Hexagonal Hf4Tl3 from first principles

This crystal was derived from Hf4Al3 (P6/mmm) by replacing Al by Tl.

Method
Structure relaxed by PBEsol in the program VASP. Relaxed separately: the machine-learned potential PET-OMat-S.

Computing times, on virtual CPUs of a shared server
Method | k-points | One run
PBEsol (VASP) | 8×8×7 | 2.9 min on 2 CPUs
r2SCAN (VASP) | 8×8×7 | 3.8 min on 6 CPUs
PET-OMat-S | n/a | under 1 s on 1 CPU
One run is the wall time to compute the 7-atom cell from scratch, at fixed geometry with those k-points, plus any analysis of its bands, orbitals and charges, which differs between methods.

The density of states is a broadened average over interpolated bands, and can be 20% or more from the value at the Fermi level itself.

Structure
The crystal is hexagonal (P6/mmm). Its primitive cell in fractional coordinates:
a, b, c = 5.696, 5.696, 5.401 Å; α, β, γ = 90°, 90°, 120°
Tl 0.5 0 0
Tl 0 0.5 0
Tl 0.5 0.5 0
Hf 0 0 0.2634
Hf 0 0 0.7366
Hf 0.3333 0.6667 0.5
Hf 0.6667 0.3333 0.5

Stability
At 0 K, PET-OMat-S finds no imaginary vibration in a supercell of 56 atoms. In PBEsol it is unstable against its elements.

Properties
Property | PBEsol | PET-OMat-S
Formation energy (eV/atom) | 0.090 | 0.197
Volume per atom (Å³) | 21.68 | 22.79
Bulk modulus (GPa) | n/a | 99
Density of states at E_F (states/eV per atom) | 0.28 | n/a

It has no band gap in PBEsol, and the states at the Fermi level are mainly Hf d.